Relaxed structures: SrCu2Ga

Films of SrCu2Ga with (11-20) faces were cut to different thicknesses. Each has the bulk's composition, and bare surfaces. The in-plane lattice was held at the bulk's, and all atoms relaxed.

SrCu2Ga (R-3m), relaxed in PBEsol (GPAW):
{"group": "R-3m", "cell": {"a": 4.239, "c": 15.797}, "sites": [["Cu", "6c", 0, 0, 0.1891], ["Ga", "3b", 0, 0, 0.5], ["Sr", "3a", 0, 0, 0]]}

The (11-20) surface of SrCu2Ga (R-3m), 4.2 Å film, relaxed in PBEsol (GPAW):
8
Lattice="7.1893 0.0109 0 -2.1982 5.3743 0 0 0 15.1116" pbc="T T F"
Ga -1.099 2.687 6.477
Sr 2.496 2.693 6.543
Cu 4.716 0.613 6.57
Cu 0.275 4.773 6.57
Cu 4.969 2.091 8.541
Cu 0.022 3.294 8.541
Sr 0 0 8.569
Ga 3.595 0.005 8.634

The (11-20) surface of SrCu2Ga (R-3m), 6.3 Å film, relaxed in PBEsol (GPAW):
12
Lattice="7.1893 0.0109 0 -2.1982 5.3743 0 0 0 17.2233" pbc="T T F"
Sr 2.496 2.693 6.382
Ga -1.099 2.687 6.512
Cu 4.67 0.673 6.553
Cu 0.322 4.713 6.553
Sr 0 0 8.612
Ga 3.595 0.005 8.612
Cu 4.908 2.135 8.612
Cu 0.083 3.251 8.612
Cu 4.67 0.673 10.67
Ga -1.099 2.687 10.711
Cu 0.322 4.713 10.67
Sr 2.496 2.693 10.842

The (11-20) surface of SrCu2Ga (R-3m), 8.4 Å film, relaxed in PBEsol (GPAW):
16
Lattice="7.1893 0.0109 0 -2.1982 5.3743 0 0 0 19.3349" pbc="T T F"
Sr 2.496 2.693 6.36
Ga -1.099 2.687 6.457
Cu 4.668 0.699 6.571
Cu 0.323 4.687 6.571
Sr 0 0 8.532
Ga 3.595 0.005 8.618
Cu 4.964 2.092 8.622
Cu 0.027 3.293 8.622
Cu 4.721 0.612 10.713
Ga -1.099 2.687 10.717
Cu 0.27 4.774 10.713
Sr 2.496 2.693 10.803
Cu 5.017 2.005 12.764
Cu -0.026 3.38 12.764
Ga 3.595 0.005 12.878
Sr 0 0 12.975
